Relaxed structures: Ag2CuSn

Films of Ag2CuSn with (010) faces were cut to different thicknesses. Each has the bulk's composition, and bare surfaces. Indices refer to the conventional cell of the ordered crystal (P21/m). The in-plane lattice was held at the bulk's, and all atoms relaxed.

Ag2CuSn (P21/m), relaxed in PBEsol (Quantum ESPRESSO):
{"group": "P2_1/m", "cell": {"a": 4.871, "b": 4.563, "c": 5.995, "beta": 90.15}, "sites": [["Ag", "2e", 0.1804, 0.25, 0.5011], ["Ag", "2e", 0.3173, 0.75, 0.2391], ["Cu", "2e", 0.1566, 0.25, 0.9979], ["Sn", "2e", 0.3153, 0.75, 0.7692]]}

The (010) surface of Ag2CuSn (P21/m), 4.5 Å film, relaxed in PBEsol (Quantum ESPRESSO):
8
Lattice="6.0001 -0.0007 0 -0.0115 4.8703 0 0 0 15.2707" pbc="T T F"
Sn 4.546 1.484 6.411
Ag 2.96 3.949 6.443
Ag 1.446 1.536 6.484
Cu 0.046 4.003 6.661
Cu 5.943 0.867 8.61
Ag 3.028 0.921 8.828
Ag 4.543 3.334 8.786
Sn 1.443 3.386 8.86

The (010) surface of Ag2CuSn (P21/m), 6.8 Å film, relaxed in PBEsol (Quantum ESPRESSO):
12
Lattice="6.0001 -0.0007 0 -0.0115 4.8703 0 0 0 17.5413" pbc="T T F"
Sn 4.608 1.582 6.284
Ag 3.056 3.997 6.399
Ag 1.444 1.525 6.567
Cu 5.911 4.088 6.637
Ag 3.125 0.838 8.771
Cu 5.85 0.781 8.771
Ag 4.543 3.219 8.771
Sn 1.424 3.405 8.771
Cu 5.911 4.088 10.904
Ag 1.444 1.525 10.974
Ag 3.056 3.997 11.142
Sn 4.608 1.582 11.257

The (010) surface of Ag2CuSn (P21/m), 9.1 Å film, relaxed in PBEsol (Quantum ESPRESSO):
16
Lattice="6.0001 -0.0007 0 -0.0115 4.8703 0 0 0 19.812" pbc="T T F"
Sn 4.609 1.58 6.353
Ag 3.074 3.982 6.411
Ag 1.457 1.486 6.48
Cu 5.886 4.09 6.643
Ag 3.087 0.857 8.745
Sn 1.413 3.356 8.666
Cu 5.898 0.784 8.791
Ag 4.56 3.27 8.863
Ag 1.429 1.6 10.949
Cu 0.09 4.086 11.021
Sn 4.576 1.514 11.146
Ag 2.902 4.012 11.067
Cu 0.103 0.779 13.169
Ag 4.531 3.384 13.332
Ag 2.914 0.888 13.401
Sn 1.38 3.29 13.459
